Relaxed structures: CdHgTe2

Films of CdHgTe2 with (11-20) faces were cut to different thicknesses. Each has the bulk's composition, and bare surfaces. The in-plane lattice was held at the bulk's, and all atoms relaxed.

CdHgTe2 (P3m1), relaxed in HSE06:
{"group": "P3m1", "cell": {"a": 4.637, "c": 15.198}, "sites": [["Cd", "1b", "1/3", "2/3", 0.5001], ["Cd", "1c", "2/3", "1/3", 0.2501], ["Hg", "1b", "1/3", "2/3", 0.9998], ["Hg", "1c", "2/3", "1/3", 0.7499], ["Te", "1b", "1/3", "2/3", 0.3126], ["Te", "1b", "1/3", "2/3", 0.8126], ["Te", "1c", "2/3", "1/3", 0.0626], ["Te", "1c", "2/3", "1/3", 0.5625]]}

The (11-20) surface of CdHgTe2 (P3m1), 4.6 Å film, relaxed in HSE06:
16
Lattice="15.1918 0 0 0 8.0342 0 0 0 15.2963" pbc="T T F"
Te 2.705 1.207 6.264
Te 10.305 1.305 6.265
Te 6.503 6.779 6.264
Te 14.105 6.775 6.259
Hg 0.139 1.038 7.297
Cd 7.738 1.016 7.293
Hg 3.939 6.959 7.315
Cd 11.535 7.058 7.28
Hg 3.939 2.941 7.982
Cd 11.535 3.041 8.017
Cd 7.738 5.033 8.003
Hg 0.139 5.055 7.999
Te 6.503 2.762 9.032
Te 14.105 2.758 9.037
Te 2.705 5.225 9.032
Te 10.305 5.322 9.032

The (11-20) surface of CdHgTe2 (P3m1), 4.6 Å film, relaxed in PBEsol:
16
Lattice="15.0563 0 0 0 7.9551 0 0 0 15.2963" pbc="T T F"
Te 2.677 1.171 6.256
Te 10.212 1.27 6.26
Te 6.451 6.742 6.261
Te 13.967 6.725 6.25
Hg 0.135 1.043 7.313
Cd 7.677 1.026 7.32
Hg 3.911 6.871 7.337
Cd 11.431 6.971 7.3
Hg 3.911 2.894 7.959
Cd 11.431 2.994 7.996
Hg 0.135 5.021 7.984
Cd 7.677 5.004 7.977
Te 13.967 2.747 9.046
Te 6.451 2.764 9.036
Te 2.677 5.149 9.041
Te 10.212 5.248 9.036

The (11-20) surface of CdHgTe2 (P3m1), 4.6 Å film, relaxed in r2SCAN:
16
Lattice="15.2151 0 0 0 8.0323 0 0 0 15.2963" pbc="T T F"
Te 2.704 1.189 6.246
Te 14.118 6.777 6.244
Te 10.319 1.305 6.263
Te 6.513 6.79 6.26
Hg 0.141 1.047 7.308
Cd 7.755 1.021 7.308
Hg 3.948 6.941 7.336
Cd 11.557 7.059 7.286
Hg 3.948 2.925 7.961
Cd 11.557 3.043 8.01
Cd 7.755 5.038 7.989
Hg 0.141 5.063 7.988
Te 6.513 2.774 9.036
Te 2.704 5.205 9.05
Te 10.319 5.321 9.033
Te 14.118 2.761 9.052

The (11-20) surface of CdHgTe2 (P3m1), 6.9 Å film, relaxed in HSE06:
24
Lattice="15.1918 0 0 0 8.0342 0 0 0 17.5927" pbc="T T F"
Te 2.791 1.502 6.317
Te 10.41 1.497 6.314
Te 6.61 6.545 6.324
Te 14.193 6.52 6.303
Hg 0.183 0.884 6.965
Cd 7.791 0.926 6.976
Hg 4.006 7.147 6.982
Cd 11.571 7.114 6.958
Hg 3.565 2.58 8.796
Cd 11.25 2.587 8.796
Te 6.52 2.667 8.796
Te 14.147 2.663 8.796
Te 2.735 5.381 8.796
Cd 7.427 5.422 8.796
Te 10.34 5.359 8.796
Hg 15.005 5.483 8.796
Hg 0.183 0.884 10.628
Cd 7.791 0.926 10.616
Hg 4.006 7.147 10.611
Cd 11.571 7.114 10.634
Te 2.791 1.502 11.276
Te 10.41 1.497 11.279
Te 6.61 6.545 11.269
Te 14.193 6.52 11.29

The (11-20) surface of CdHgTe2 (P3m1), 6.9 Å film, relaxed in PBEsol:
24
Lattice="15.0563 0 0 0 7.9551 0 0 0 17.5927" pbc="T T F"
Te 2.762 1.487 6.327
Te 10.317 1.481 6.331
Te 6.555 6.485 6.342
Te 14.056 6.453 6.314
Hg 0.173 0.877 7.013
Cd 7.729 0.91 7.039
Cd 11.469 7.049 7.017
Hg 3.967 7.077 7.036
Hg 3.563 2.513 8.796
Cd 11.152 2.529 8.796
Te 6.463 2.677 8.796
Te 14.007 2.671 8.796
Te 2.704 5.29 8.796
Te 10.241 5.274 8.796
Cd 7.374 5.409 8.796
Hg 14.883 5.461 8.796
Hg 0.173 0.877 10.579
Cd 7.729 0.91 10.553
Cd 11.469 7.049 10.575
Hg 3.967 7.077 10.557
Te 2.762 1.487 11.265
Te 10.317 1.481 11.262
Te 6.555 6.485 11.251
Te 14.056 6.453 11.279

The (11-20) surface of CdHgTe2 (P3m1), 6.9 Å film, relaxed in r2SCAN:
24
Lattice="15.2151 0 0 0 8.0323 0 0 0 17.5927" pbc="T T F"
Te 2.789 1.502 6.3
Te 10.426 1.496 6.313
Te 6.627 6.548 6.324
Te 14.204 6.512 6.287
Hg 0.182 0.873 6.987
Cd 7.814 0.919 7.012
Cd 11.593 7.121 6.987
Hg 4.022 7.155 7.011
Hg 3.551 2.536 8.796
Cd 11.277 2.57 8.796
Te 6.521 2.677 8.796
Te 14.167 2.678 8.796
Te 10.354 5.344 8.796
Te 2.733 5.368 8.796
Cd 7.44 5.432 8.796
Hg 15.029 5.529 8.796
Hg 0.182 0.873 10.606
Cd 7.814 0.919 10.581
Cd 11.593 7.121 10.606
Hg 4.022 7.155 10.582
Te 2.789 1.502 11.293
Te 10.426 1.496 11.279
Te 6.627 6.548 11.269
Te 14.204 6.512 11.306

The (11-20) surface of CdHgTe2 (P3m1), 9.2 Å film, relaxed in HSE06:
32
Lattice="15.1918 0 0 0 8.0342 0 0 0 19.889" pbc="T T F"
Te 2.807 1.434 6.285
Te 10.417 1.448 6.263
Te 6.626 6.599 6.277
Te 14.198 6.587 6.262
Hg 0.216 0.901 7.058
Cd 7.83 0.923 7.08
Hg 4.041 7.122 7.064
Cd 11.608 7.126 7.072
Cd 11.298 2.643 8.644
Hg 15.08 5.405 8.635
Hg 3.667 2.624 8.662
Cd 7.487 5.394 8.661
Te 6.559 2.684 8.845
Te 14.167 2.675 8.84
Te 2.766 5.354 8.828
Te 10.364 5.356 8.85
Te 10.364 1.338 11.039
Te 6.559 6.701 11.044
Te 14.167 6.692 11.049
Te 2.766 1.337 11.061
Cd 7.487 1.377 11.228
Hg 3.667 6.641 11.227
Cd 11.298 6.66 11.245
Hg 15.08 1.388 11.254
Hg 4.041 3.105 12.825
Cd 11.608 3.109 12.817
Hg 0.216 4.918 12.831
Cd 7.83 4.94 12.809
Te 6.626 2.582 13.612
Te 14.198 2.57 13.627
Te 2.807 5.452 13.604
Te 10.417 5.465 13.626

The (11-20) surface of CdHgTe2 (P3m1), 9.2 Å film, relaxed in PBEsol:
32
Lattice="15.0563 0 0 0 7.9551 0 0 0 19.889" pbc="T T F"
Te 2.782 1.425 6.311
Te 10.325 1.435 6.296
Te 6.578 6.536 6.311
Te 14.059 6.515 6.287
Hg 0.212 0.885 7.102
Hg 4.01 7.057 7.117
Cd 11.507 7.064 7.137
Cd 7.773 0.906 7.152
Hg 3.639 2.565 8.696
Cd 11.195 2.594 8.669
Cd 7.427 5.365 8.686
Hg 14.941 5.383 8.669
Te 14.03 2.67 8.845
Te 2.733 5.277 8.831
Te 6.499 2.681 8.859
Te 10.268 5.281 8.865
Te 10.268 1.304 11.024
Te 14.03 6.647 11.044
Te 6.499 6.659 11.03
Te 2.733 1.3 11.058
Cd 7.427 1.388 11.203
Hg 14.941 1.405 11.22
Hg 3.639 6.543 11.193
Cd 11.195 6.572 11.22
Cd 7.773 4.884 12.737
Hg 4.01 3.08 12.772
Cd 11.507 3.087 12.752
Hg 0.212 4.862 12.787
Te 14.059 2.537 13.602
Te 6.578 2.559 13.578
Te 2.782 5.402 13.578
Te 10.325 5.412 13.593

The (11-20) surface of CdHgTe2 (P3m1), 9.2 Å film, relaxed in r2SCAN:
32
Lattice="15.2151 0 0 0 8.0323 0 0 0 19.889" pbc="T T F"
Te 2.812 1.44 6.277
Te 10.433 1.449 6.265
Te 6.649 6.6 6.279
Te 14.208 6.576 6.252
Hg 0.225 0.881 7.071
Cd 7.858 0.913 7.118
Hg 4.064 7.136 7.086
Cd 11.633 7.139 7.102
Hg 3.658 2.58 8.689
Cd 11.314 2.63 8.652
Cd 7.498 5.405 8.672
Hg 15.091 5.444 8.657
Te 6.564 2.694 8.845
Te 14.182 2.688 8.823
Te 2.762 5.336 8.808
Te 10.377 5.346 8.85
Te 10.377 1.33 11.039
Te 6.564 6.71 11.044
Te 2.762 1.32 11.081
Te 14.182 6.704 11.066
Cd 7.498 1.389 11.217
Hg 15.091 1.428 11.232
Hg 3.658 6.596 11.2
Cd 11.314 6.647 11.237
Hg 4.064 3.12 12.803
Cd 11.633 3.123 12.787
Hg 0.225 4.897 12.818
Cd 7.858 4.929 12.771
Te 6.649 2.584 13.61
Te 14.208 2.56 13.637
Te 2.812 5.456 13.612
Te 10.433 5.466 13.624

The (11-20) surface of CdHgTe2 (P3m1), 11.5 Å film, relaxed in HSE06:
40
Lattice="15.1918 0 0 0 8.0342 0 0 0 22.1853" pbc="T T F"
Te 2.834 1.457 6.295
Te 10.448 1.467 6.282
Te 6.652 6.575 6.295
Te 14.229 6.566 6.274
Hg 0.239 0.892 7.016
Cd 7.855 0.913 7.038
Hg 4.064 7.137 7.028
Cd 11.632 7.129 7.027
Hg 3.684 2.613 8.703
Cd 11.311 2.627 8.7
Cd 7.497 5.402 8.713
Hg 15.104 5.427 8.684
Te 6.57 2.692 8.778
Te 14.178 2.691 8.771
Te 2.782 5.347 8.776
Te 10.371 5.341 8.775
Hg 15.086 1.337 11.093
Te 2.768 1.358 11.093
Cd 7.517 1.353 11.093
Te 10.383 1.351 11.093
Hg 3.705 6.696 11.093
Te 6.578 6.689 11.093
Cd 11.312 6.683 11.093
Te 14.176 6.666 11.093
Te 6.57 2.692 13.407
Te 14.178 2.691 13.414
Te 2.782 5.347 13.41
Te 10.371 5.341 13.41
Hg 3.684 2.613 13.482
Cd 11.311 2.627 13.485
Cd 7.497 5.402 13.472
Hg 15.104 5.427 13.501
Cd 7.855 0.913 15.147
Hg 0.239 0.892 15.17
Hg 4.064 7.137 15.158
Cd 11.632 7.129 15.158
Te 2.834 1.457 15.89
Te 10.448 1.467 15.903
Te 6.652 6.575 15.89
Te 14.229 6.566 15.911

The (11-20) surface of CdHgTe2 (P3m1), 11.5 Å film, relaxed in PBEsol:
40
Lattice="15.0563 0 0 0 7.9551 0 0 0 22.1853" pbc="T T F"
Te 2.805 1.442 6.326
Te 10.356 1.454 6.328
Te 6.602 6.514 6.342
Te 14.089 6.497 6.305
Hg 0.23 0.881 7.078
Cd 7.798 0.895 7.127
Hg 4.029 7.068 7.098
Cd 11.531 7.067 7.109
Hg 3.665 2.561 8.727
Cd 11.213 2.583 8.73
Cd 7.439 5.372 8.744
Hg 14.978 5.394 8.705
Te 6.515 2.686 8.812
Te 14.043 2.684 8.798
Te 2.757 5.273 8.806
Te 10.275 5.269 8.808
Te 2.727 1.343 11.093
Cd 7.454 1.343 11.093
Te 10.287 1.33 11.093
Hg 14.934 1.319 11.093
Hg 3.667 6.639 11.093
Te 6.516 6.635 11.093
Cd 11.204 6.613 11.093
Te 14.036 6.598 11.093
Te 6.515 2.686 13.373
Te 14.043 2.684 13.387
Te 2.757 5.273 13.38
Te 10.275 5.269 13.377
Cd 7.439 5.372 13.441
Hg 3.665 2.561 13.459
Cd 11.213 2.583 13.455
Hg 14.978 5.394 13.48
Hg 0.23 0.881 15.108
Cd 7.798 0.895 15.058
Hg 4.029 7.068 15.087
Cd 11.531 7.067 15.076
Te 6.602 6.514 15.843
Te 2.805 1.442 15.859
Te 10.356 1.454 15.857
Te 14.089 6.497 15.881

The (11-20) surface of CdHgTe2 (P3m1), 11.5 Å film, relaxed in r2SCAN:
40
Lattice="15.2151 0 0 0 8.0323 0 0 0 22.1853" pbc="T T F"
Te 2.834 1.456 6.28
Te 10.466 1.467 6.285
Te 6.67 6.578 6.298
Te 14.241 6.56 6.259
Hg 0.242 0.88 7.037
Cd 7.884 0.901 7.077
Hg 4.082 7.147 7.055
Cd 11.659 7.14 7.061
Hg 3.689 2.579 8.704
Cd 11.332 2.619 8.704
Cd 7.509 5.412 8.719
Hg 15.14 5.455 8.679
Te 6.581 2.699 8.782
Te 14.194 2.705 8.767
Te 2.79 5.332 8.774
Te 10.383 5.332 8.777
Te 10.395 1.348 11.093
Hg 15.078 1.341 11.093
Te 2.751 1.35 11.093
Cd 7.529 1.359 11.093
Hg 3.702 6.691 11.093
Te 6.586 6.697 11.093
Cd 11.317 6.676 11.093
Te 14.182 6.664 11.093
Te 6.581 2.699 13.404
Te 14.194 2.705 13.419
Te 2.79 5.332 13.411
Te 10.383 5.332 13.408
Hg 3.689 2.579 13.481
Cd 11.332 2.619 13.481
Cd 7.509 5.412 13.466
Hg 15.14 5.455 13.506
Hg 0.242 0.88 15.148
Cd 7.884 0.901 15.108
Hg 4.082 7.147 15.13
Cd 11.659 7.14 15.124
Te 2.834 1.456 15.905
Te 10.466 1.467 15.9
Te 6.67 6.578 15.887
Te 14.241 6.56 15.926
